Relaxed structures from a DFT study of interstitial As in CdSe (P63mc)

They can include metastable forms and reference structures, such as a clean host or a free molecule. Learned potentials proposed many of the starting structures, and made any amorphous part.

A periodic cell (AsCd24Se24, charge +2, net moment 1 μB), relaxed in DD-RSH-CAM:
49
Lattice="8.6326 0 -7.0431 -4.3163 7.476 -7.0431 4.3163 7.476 7.0431" pbc="T T T"
Cd 4.306 5 -10.519
Cd 2.237 8.728 -10.468
Se 6.43 8.81 -8.055
Se 4.345 4.99 -7.883
Se 2.174 8.671 -7.866
Cd 6.39 6.422 -7.06
Cd 8.582 9.971 -7.074
Cd 2.162 6.188 -6.967
Cd 4.286 9.95 -6.993
Cd 0.075 10.015 -7.02
Cd 6.487 13.634 -6.966
As 7.406 3.371 -6.184
Se 4.494 2.533 -4.474
Se 8.72 2.651 -4.354
Se -2.141 6.187 -4.379
Se 6.523 6.297 -4.42
Se 0.114 10.015 -4.398
Se 4.345 9.97 -4.365
Se 8.559 10.025 -4.438
Se 6.506 13.755 -4.35
Se 2.17 6.227 -4.311
Cd 0.016 4.941 -3.62
Cd 4.384 5.008 -3.568
Cd -1.947 8.67 -3.636
Cd 2.224 8.732 -3.451
Cd 6.469 8.749 -3.45
Cd 4.387 12.44 -3.461
Cd 0.059 12.482 -3.453
Cd 8.659 5.183 -3.365
Cd 0.03 2.023 -1.306
Se 10.567 8.526 -1.109
Se 2.372 1.115 -0.953
Se 4.341 4.963 -0.934
Se 8.63 4.961 -0.79
Se 2.116 8.669 -0.799
Se 6.425 8.677 -0.816
Se 4.366 12.37 -0.807
Se 0.013 12.47 -0.839
Se -0.036 4.882 -0.704
Cd 8.565 9.963 -0.067
Cd 2.252 6.176 0.026
Cd 6.463 6.184 0.029
Cd 2.206 13.607 0.012
Cd 4.281 9.9 0.068
Se 2.212 6.156 2.628
Se 6.539 6.155 2.654
Se 4.407 9.858 2.825
Cd 2.027 8.669 3.246
Cd 6.778 8.615 3.419

A periodic cell (AsCd24Se24, charge +1), relaxed in DD-RSH-CAM:
49
Lattice="8.6326 0 -7.0431 -4.3163 7.476 -7.0431 4.3163 7.476 7.0431" pbc="T T T"
Cd 4.279 5.007 -10.545
Cd 2.103 8.738 -10.479
Se -1.314 8.217 -8.276
Se 6.489 8.836 -7.972
Se 4.302 4.991 -7.915
Se 2.336 8.691 -7.874
Cd 2.145 6.21 -7.013
Cd 6.319 6.419 -7.02
Cd 0.261 9.979 -6.978
Cd 8.63 9.996 -7.006
Cd 4.394 10.062 -7.014
Cd 6.443 13.734 -6.956
As 7.649 3.08 -6.649
Se 4.384 2.548 -4.496
Se -2.193 6.232 -4.412
Se 2.128 6.258 -4.373
Se 6.447 6.26 -4.394
Se 0.002 9.981 -4.381
Se 4.311 9.979 -4.387
Se 8.606 9.991 -4.368
Se 8.589 2.545 -4.277
Se 6.44 13.745 -4.338
Cd 4.289 5.005 -3.554
Cd -2.143 8.717 -3.559
Cd 10.759 8.725 -3.552
Cd -0.023 5.018 -3.534
Cd 8.603 5.073 -3.466
Cd 2.169 8.742 -3.49
Cd 6.446 8.739 -3.498
Cd 4.309 12.445 -3.481
Cd -0.033 12.464 -3.476
Se 4.207 4.907 -0.908
Se -0.134 5.207 -0.88
Se 6.357 8.615 -0.86
Se 10.601 8.717 -0.898
Se 8.618 5.046 -0.848
Se 2.124 8.722 -0.842
Se 4.406 12.298 -0.843
Se -0.042 12.502 -0.84
Cd 1.016 1.98 -0.558
Cd 8.438 9.97 -0.077
Cd 6.377 6.121 -0.027
Cd 2.136 6.244 0.037
Cd 2.23 13.453 0.025
Cd 4.28 9.866 0.117
Se 6.449 6.124 2.603
Se 2.147 6.234 2.663
Se 4.354 9.95 2.783
Cd 6.599 8.647 3.234

A periodic cell (AsCd24Se24, net moment 1 μB), relaxed in DD-RSH-CAM:
49
Lattice="8.6326 0 -7.0431 -4.3163 7.476 -7.0431 4.3163 7.476 7.0431" pbc="T T T"
As 4.55 8.597 -11.934
Cd 4.434 5.024 -10.548
Cd 1.975 8.625 -10.546
Se 4.389 4.978 -7.903
Se 2.195 8.699 -7.935
Se 6.546 8.694 -7.863
Cd 2.202 6.194 -7.079
Cd 4.361 9.939 -7.092
Cd 4.332 2.491 -7.037
Cd -2.117 6.218 -6.977
Cd 6.561 6.179 -7.012
Cd 0.055 9.966 -7.034
Cd 6.564 13.733 -6.933
Se 7.697 3.189 -4.781
Se 4.198 2.462 -4.408
Se -1.975 6.106 -4.363
Se 2.265 6.183 -4.437
Se 6.52 6.362 -4.378
Se 4.281 9.934 -4.443
Se 0.091 9.975 -4.393
Se 8.628 10.02 -4.407
Se 6.456 13.592 -4.307
Cd 0.178 4.862 -3.573
Cd 4.448 4.957 -3.574
Cd 10.726 8.68 -3.606
Cd 2.188 8.643 -3.511
Cd 6.46 8.833 -3.511
Cd 4.282 12.361 -3.478
Cd 0.062 12.45 -3.479
Cd 8.714 5.182 -3.402
Cd -1.964 8.679 -3.42
Se 10.705 8.648 -0.975
Se 2.247 1.207 -0.9
Se 0.071 4.971 -0.942
Se 4.385 4.952 -0.921
Se 2.177 8.684 -0.873
Se 6.492 8.714 -0.878
Se 8.723 4.985 -0.814
Se 4.338 12.422 -0.848
Se 0.044 12.474 -0.847
Cd -0.031 2.418 -0.347
Cd 2.225 6.174 -0.043
Cd 6.516 6.213 -0.037
Cd 4.333 9.928 0.004
Cd 0.051 9.98 0.006
Se 2.244 6.189 2.6
Se 6.508 6.165 2.61
Se 4.306 9.861 2.643
Cd 6.441 8.617 3.51

A periodic cell (AsCd24Se24, charge -1), relaxed in DD-RSH-CAM:
49
Lattice="8.6326 0 -7.0431 -4.3163 7.476 -7.0431 4.3163 7.476 7.0431" pbc="T T T"
As 3.022 6.609 -11.653
Cd 4.875 5.042 -10.482
Se 2.123 8.709 -8.002
Se 4.571 5.043 -7.853
Se 6.499 8.806 -7.911
Cd 2.062 6.064 -7.636
Cd 4.378 2.559 -7.051
Cd 4.261 9.928 -7.076
Cd 6.652 6.337 -6.955
Cd 6.41 13.687 -6.979
Cd -2.386 6.278 -6.897
Se 2.299 6.138 -4.779
Se 4.153 9.858 -4.456
Se 0.066 10.042 -4.462
Se 8.836 10.092 -4.482
Se 4.396 2.592 -4.408
Se 8.743 2.736 -4.444
Se -1.747 6.439 -4.359
Se 6.601 6.537 -4.329
Cd 4.454 5.141 -3.672
Cd 2.064 8.48 -3.668
Cd 6.586 1.38 -3.59
Cd 0.294 4.968 -3.618
Cd 6.535 9.18 -3.558
Cd 2.283 1.311 -3.499
Cd 8.69 5.179 -3.511
Cd -2.131 8.9 -3.511
Cd 3.694 12.218 -3.35
Se 6.235 12.545 -3.175
Se 0.063 5.006 -0.964
Se 4.346 4.99 -1.001
Se 2.131 8.638 -1.009
Se -0.063 12.485 -0.991
Se 2.143 1.249 -0.872
Se 8.625 4.976 -0.874
Se 10.804 8.727 -0.898
Se 6.509 8.837 -0.919
Se 3.954 12.331 -0.702
Cd 6.473 6.299 -0.168
Cd 4.322 2.498 -0.058
Cd 0.076 10.027 -0.08
Cd -0.009 2.542 -0.038
Cd 2.206 6.193 -0.045
Cd 4.255 9.846 0.008
Se 6.419 6.369 2.495
Se 2.221 6.315 2.578
Se 4.411 9.941 2.645
Cd 4.344 5.048 3.441
Cd 2.242 8.76 3.531

A periodic cell (AsCd24Se24, charge +1, net moment 2 μB), relaxed in DD-RSH-CAM:
49
Lattice="8.6326 0 -7.0431 -4.3163 7.476 -7.0431 4.3163 7.476 7.0431" pbc="T T T"
Cd 4.319 4.981 -10.493
Cd 1.894 8.522 -10.439
Se 4.304 4.939 -7.873
Se 2.122 8.657 -7.868
Se 6.478 8.672 -7.883
Cd 4.29 9.938 -7.123
Cd 2.141 6.16 -7.002
Cd 6.449 6.176 -6.99
Cd -0.02 9.932 -6.985
Cd 6.446 13.657 -7.047
Se 7.7 2.888 -4.725
As 9.984 3.02 -4.495
Se 4.378 10.025 -4.48
Se 4.212 2.449 -4.365
Se -2.154 6.139 -4.439
Se 2.204 6.202 -4.371
Se 6.348 6.367 -4.37
Se 0.257 9.949 -4.358
Se 8.634 10.012 -4.422
Se 6.481 13.642 -4.408
Cd 0.041 4.968 -3.556
Cd 4.329 4.918 -3.469
Cd 2.397 8.662 -3.48
Cd 6.485 8.844 -3.492
Cd 0.007 12.451 -3.512
Cd 4.291 12.457 -3.512
Cd 8.534 5.364 -3.423
Cd -1.602 8.387 -3.348
Se -0.028 5.02 -0.917
Se 8.577 4.974 -0.858
Se 10.659 8.639 -0.941
Se 2.159 8.693 -0.86
Se 6.43 8.703 -0.868
Se -0.041 12.432 -0.884
Se 4.295 12.441 -0.873
Se 2.108 1.24 -0.8
Se 4.298 4.928 -0.832
Cd -0.143 2.479 -0.312
Cd 2.147 6.199 -0.016
Cd 6.421 6.225 0.029
Cd 8.573 9.925 0.038
Cd 0.002 9.953 -0.012
Cd 4.295 9.955 0.02
Cd 2.119 13.666 -0.046
Se 2.178 6.265 2.631
Se 6.462 6.235 2.666
Se 4.311 9.961 2.662
Cd 2.131 8.771 3.473
Cd 6.402 8.687 3.595

A periodic cell (AsCd24Se24, charge -3), relaxed in DD-RSH-CAM:
49
Lattice="8.6326 0 -7.0431 -4.3163 7.476 -7.0431 4.3163 7.476 7.0431" pbc="T T T"
As 4.3 7.473 -12.3
Cd 4.293 5.274 -10.722
Cd 2.414 8.585 -10.713
Cd 6.242 8.567 -10.711
Se 4.303 5.033 -7.994
Se 2.215 8.706 -7.995
Se 6.44 8.681 -7.983
Cd 2.07 6.183 -7.175
Cd 4.328 10.06 -7.162
Cd 4.313 2.551 -7.121
Cd 6.543 6.177 -7.147
Cd 0.06 9.929 -7.114
Cd 8.58 9.945 -7.114
Cd 8.671 2.305 -6.675
Cd -2.339 6.299 -6.675
Cd 6.597 13.829 -6.642
Se 4.481 2.437 -4.465
Se 2.365 6.103 -4.483
Se 6.527 6.439 -4.457
Se -0.111 9.864 -4.461
Se 4.121 9.864 -4.473
Se 8.606 10.133 -4.459
Se -1.656 5.947 -4.054
Se 8.683 3.069 -4.046
Se 5.941 13.419 -4.014
Cd 4.558 4.93 -3.583
Cd 2.009 8.55 -3.584
Cd 6.415 8.93 -3.585
Cd -0.242 12.327 -3.506
Cd 0.444 4.729 -3.314
Cd 8.717 5.499 -3.318
Cd 3.83 12.207 -3.304
Se 2.248 1.232 -0.93
Se 4.374 4.983 -0.923
Se 2.129 8.665 -0.922
Se 6.432 8.764 -0.918
Se 10.755 8.8 -0.927
Se -0.063 12.403 -0.92
Se 0.108 4.801 -0.692
Se 8.739 5.177 -0.693
Se 4.087 12.443 -0.684
Cd 2.192 6.191 0.032
Cd 6.486 6.269 0.036
Cd 4.264 9.946 0.046
Se 6.225 6.139 2.643
Se 2.235 6.513 2.634
Se 4.529 9.825 2.652
Cd 6.714 8.574 3.522
Cd 2.18 9.018 3.533

A periodic cell (AsCd24Se24, charge +3), relaxed in HSE06:
49
Lattice="8.6326 0 -7.0431 -4.3163 7.476 -7.0431 4.3163 7.476 7.0431" pbc="T T T"
Cd 4.34 4.96 -10.509
Cd 2.169 8.499 -10.423
Se 6.448 8.874 -7.973
Se 4.332 4.969 -7.857
Se 2.148 8.692 -7.863
Cd 6.474 6.415 -7.257
Cd 2.15 6.193 -7.016
Cd 4.254 9.99 -7.045
Cd 6.491 13.722 -7.013
As 6.482 3.743 -5.555
Se 4.564 2.642 -4.484
Se 8.414 2.628 -4.486
Se 6.501 5.979 -4.49
Se -2.169 6.205 -4.394
Se 2.086 6.278 -4.388
Se 0.001 10.038 -4.424
Se 4.26 9.958 -4.422
Se 8.665 9.958 -4.405
Se 6.498 13.616 -4.384
Cd -0.002 4.996 -3.462
Cd -1.894 8.592 -3.493
Cd 2.121 8.754 -3.482
Cd 10.811 8.767 -3.462
Cd 6.454 9.023 -3.489
Cd 4.337 12.426 -3.475
Cd 0.05 12.488 -3.478
Cd 4.144 5.124 -3.383
Cd 8.862 5.101 -3.392
Se 2.283 1.167 -0.928
Se 6.335 8.624 -0.929
Se 2.104 8.708 -0.87
Se 4.341 12.426 -0.864
Se 0 12.499 -0.867
Se -0.027 4.964 -0.813
Se 4.274 4.988 -0.823
Se 8.65 4.998 -0.833
Se 10.767 8.747 -0.814
Cd 0.143 2.38 -0.219
Cd 8.444 9.88 -0.197
Cd 4.344 2.515 -0.001
Cd 2.118 6.247 0.031
Cd 6.467 6.16 -0.009
Cd 0.023 10.028 -0.013
Cd 4.23 9.961 -0.009
Cd 2.185 13.628 -0.002
Se 6.539 6.189 2.613
Se 4.318 10.014 2.641
Se 2.26 6.312 2.657
Cd 6.207 8.543 3.553

A periodic cell (AsCd24Se24, charge +3), relaxed in DD-RSH-CAM:
49
Lattice="8.6326 0 -7.0431 -4.3163 7.476 -7.0431 4.3163 7.476 7.0431" pbc="T T T"
Cd 4.339 4.954 -10.506
Cd 2.166 8.497 -10.421
Se 6.446 8.882 -7.979
Se 4.335 4.967 -7.852
Se 2.149 8.693 -7.862
Cd 6.475 6.422 -7.263
Cd 2.151 6.193 -7.015
Cd 4.255 9.992 -7.042
Cd 6.49 13.723 -7.011
As 6.481 3.743 -5.559
Se 4.568 2.646 -4.487
Se 8.406 2.63 -4.491
Se 6.502 5.972 -4.494
Se -2.173 6.209 -4.391
Se 2.083 6.278 -4.386
Se -0.005 10.04 -4.421
Se 4.261 9.95 -4.419
Se 8.662 9.952 -4.401
Se 6.499 13.613 -4.383
Cd -0.007 4.999 -3.458
Cd -1.919 8.607 -3.503
Cd 2.116 8.756 -3.483
Cd 10.815 8.769 -3.459
Cd 6.453 8.993 -3.5
Cd 4.338 12.42 -3.476
Cd 0.054 12.491 -3.479
Cd 4.143 5.126 -3.381
Cd 8.864 5.101 -3.39
Se 2.292 1.166 -0.933
Se 6.329 8.618 -0.934
Se 2.1 8.709 -0.87
Se 4.343 12.422 -0.864
Se 0.003 12.503 -0.867
Se -0.029 4.963 -0.807
Se 4.274 4.987 -0.822
Se 8.65 4.998 -0.832
Se 10.766 8.751 -0.808
Cd 0.149 2.377 -0.226
Cd 8.438 9.877 -0.202
Cd 4.345 2.514 0.002
Cd 2.117 6.247 0.033
Cd 6.466 6.159 -0.006
Cd 0.022 10.032 -0.01
Cd 4.227 9.958 -0.005
Cd 2.19 13.627 0.001
Se 6.545 6.193 2.616
Se 4.325 10.015 2.645
Se 2.261 6.315 2.659
Cd 6.235 8.558 3.542
